Relaxed structures: IrAl

Hydrostatic pressure was applied to IrAl. The atoms and the lattice relaxed at each pressure.

IrAl (Pm-3m), at 2 GPa, relaxed in r2SCAN (VASP):
{"group": "Pm-3m", "cell": {"a": 2.986}, "sites": [["Al", "1a", 0, 0, 0], ["Ir", "1b", 0.5, 0.5, 0.5]]}

IrAl (Pm-3m), at 2 GPa, relaxed in revTPSS (VASP):
{"group": "Pm-3m", "cell": {"a": 2.982}, "sites": [["Al", "1a", 0, 0, 0], ["Ir", "1b", 0.5, 0.5, 0.5]]}

IrAl (Pm-3m), at 2 GPa, relaxed in optB88-vdW (SIESTA):
{"group": "Pm-3m", "cell": {"a": 3.022}, "sites": [["Al", "1a", 0, 0, 0], ["Ir", "1b", 0.5, 0.5, 0.5]]}

IrAl (Pm-3m), at 4 GPa, relaxed in optB88-vdW (SIESTA):
{"group": "Pm-3m", "cell": {"a": 3.014}, "sites": [["Al", "1a", 0, 0, 0], ["Ir", "1b", 0.5, 0.5, 0.5]]}

IrAl (Pm-3m), at 8 GPa, relaxed in optB88-vdW (SIESTA):
{"group": "Pm-3m", "cell": {"a": 2.999}, "sites": [["Al", "1a", 0, 0, 0], ["Ir", "1b", 0.5, 0.5, 0.5]]}
